Relaxed structures: Pt5Pd3Si8

In Pt5Pd3Si8 at 4.5 GPa, every Pd atom was replaced by Ni or Ir. Each began in the structure of Pt5Pd3Si8, and the atoms and the lattice relaxed at 4.5 GPa within its symmetry.

Pt5Ni3Si8 (Pm), at 4.5 GPa, relaxed in PBEsol (VASP):
{"group": "Pm", "cell": {"a": 5.337, "b": 3.488, "c": 11.585, "beta": 90.02}, "sites": [["Ni", "1a", 0.5107, 0, 0.6564], ["Ni", "1b", 0.4923, 0.5, 0.8407], ["Ni", "1b", 0.9977, 0.5, 0.4073], ["Pt", "1a", 0.0114, 0, 0.5949], ["Pt", "1a", 0.4966, 0, 0.1553], ["Pt", "1a", 0.9965, 0, 0.0936], ["Pt", "1b", 0.4948, 0.5, 0.3503], ["Pt", "1b", 0.9934, 0.5, 0.8975], ["Si", "1a", 0.1649, 0, 0.3007], ["Si", "1a", 0.2008, 0, 0.7894], ["Si", "1a", 0.6648, 0, 0.9479], ["Si", "1a", 0.6792, 0, 0.4634], ["Si", "1b", 0.3305, 0.5, 0.5483], ["Si", "1b", 0.3323, 0.5, 0.0322], ["Si", "1b", 0.8001, 0.5, 0.7047], ["Si", "1b", 0.8341, 0.5, 0.2173]]}

Pt5Ir3Si8 (Pm), at 4.5 GPa, relaxed in PBEsol (VASP):
{"group": "Pm", "cell": {"a": 5.417, "b": 3.548, "c": 11.888, "beta": 90.14}, "sites": [["Ir", "1a", 0.5036, 0, 0.649], ["Ir", "1b", 0.0002, 0.5, 0.4024], ["Ir", "1b", 0.4964, 0.5, 0.8492], ["Pt", "1a", 0.0043, 0, 0.6007], ["Pt", "1a", 0.4982, 0, 0.1555], ["Pt", "1a", 0.9983, 0, 0.0945], ["Pt", "1b", 0.4993, 0.5, 0.3463], ["Pt", "1b", 0.9962, 0.5, 0.9012], ["Si", "1a", 0.1707, 0, 0.294], ["Si", "1a", 0.1901, 0, 0.791], ["Si", "1a", 0.6691, 0, 0.957], ["Si", "1a", 0.6826, 0, 0.4599], ["Si", "1b", 0.3262, 0.5, 0.0391], ["Si", "1b", 0.3271, 0.5, 0.5408], ["Si", "1b", 0.8091, 0.5, 0.7083], ["Si", "1b", 0.8286, 0.5, 0.2109]]}
